Relaxed structures: FeCoSeTe

Biaxial strain was applied to FeCoSeTe in the (001) plane. Positive strain is tensile. Indices refer to the conventional cell of the ordered crystal (Pmm2). On the tetragonal axes of the simpler crystal in which Se and Te aren't told apart, (001) is of the type {001}. The atoms and the rest of the lattice relaxed, so that the only stress is the imposed one.

FeCoSeTe (Pmm2), -0.75% biaxial strain in the (001) plane, relaxed in rev-vdW-DF2 (VASP):
{"group": "Pmm2", "cell": {"a": 3.687, "b": 3.695, "c": 5.694}, "sites": [["Co", "1d", 0.5, 0.5, 0.0118], ["Fe", "1a", 0, 0, 0.0129], ["Se", "1c", 0.5, 0, 0.2505], ["Te", "1b", 0, 0.5, 0.7249]]}

FeCoSeTe (Pmm2), -1.5% biaxial strain in the (001) plane, relaxed in rev-vdW-DF2 (VASP):
{"group": "Pmm2", "cell": {"a": 3.659, "b": 3.667, "c": 5.729}, "sites": [["Co", "1d", 0.5, 0.5, 0.0116], ["Fe", "1a", 0, 0, 0.0127], ["Se", "1c", 0.5, 0, 0.2516], ["Te", "1b", 0, 0.5, 0.7241]]}

FeCoSeTe (Pmm2), -2.25% biaxial strain in the (001) plane, relaxed in rev-vdW-DF2 (VASP):
{"group": "Pmm2", "cell": {"a": 3.631, "b": 3.639, "c": 5.764}, "sites": [["Co", "1d", 0.5, 0.5, 0.0114], ["Fe", "1a", 0, 0, 0.0125], ["Se", "1c", 0.5, 0, 0.2527], ["Te", "1b", 0, 0.5, 0.7234]]}

FeCoSeTe (Pmm2), -2.25% biaxial strain in the (001) plane, other dimensions held, relaxed in rev-vdW-DF2 (VASP):
{"group": "Pmm2", "cell": {"a": 3.631, "b": 3.639, "c": 5.657}, "sites": [["Co", "1d", 0.5, 0.5, 0.0116], ["Fe", "1a", 0, 0, 0.0127], ["Se", "1c", 0.5, 0, 0.2568], ["Te", "1b", 0, 0.5, 0.7189]]}
